Computed properties of Hf2Pd2Ni2ZnGa (P-4m2)

Hf2Pd2Ni2ZnGa was derived from TiPdNiGa (F-43m) by replacing Ti by Hf, then making a 1 + 1 superlattice of Ga and Zn (001) planes.

Method
We optimised the atoms and lattice with plane-wave r2SCAN in VASP, keeping the symmetry. We then ran the hybrid HSE06 (VASP) on the result. For comparison we relaxed it with the machine-learned potential MACE-MPA-0.

Computing times, on virtual CPUs of a shared Intel Xeon server
Method | k-points | One run
r2SCAN (VASP) | 9×9×6 | not given
MS2 (GPAW) | 9×9×6 | 11 min on 8 CPUs
OFR2 (VASP) | 9×9×6 | not given
HSE06 (VASP) | 8×8×6 | not given
MACE-MPA-0 | n/a | under 1 s on 1 CPU
One run is the wall time to compute the 8-atom cell from scratch, at fixed geometry with those k-points, plus any analysis of its bands, orbitals and charges, which differs between methods. HSE06 (VASP) takes its exact exchange from every second k-point along each axis.

The properties listed below are for a state with no moment on Ni. HSE06 tends to make a metal's bands too wide and its moments too large, so a GGA is often nearer to measurement. The density of states is a broadened average over interpolated bands, and can be 20% or more from the value at the Fermi level itself. The k-mesh alone can make changes of about 3% in the density of states, so its trend here is hardly resolved.

Structure
The crystal is tetragonal (P-4m2). Its primitive cell in fractional coordinates:
a, b, c = 4.395, 4.395, 6.172 Å; α, β, γ = 90°, 90°, 90°
Hf 0 0 0
Hf 0.5 0.5 0.5
Ni 0.5 0 0.2518
Ni 0 0.5 0.7482
Zn 0.5 0.5 0
Ga 0 0 0.5
Pd 0 0.5 0.2498
Pd 0.5 0 0.7502

Properties
Method | Formation energy (eV/atom) | Volume per atom (Å³) | Density of states within 0.4 eV of E_F (states/eV per atom)
r2SCAN | −0.583 | 14.90 | 0.57
HSE06 | n/a | n/a | 0.42
MACE-MPA-0 | −0.571 | 15.33 | n/a

It has no band gap in r2SCAN. It has none in HSE06 either. r2SCAN in the program GPAW has no result, as it didn't converge within the allowed steps.

Stability
At 0 K, MACE-MPA-0 finds it unstable, with imaginary vibration at the zone centre (down to 41i cm⁻¹).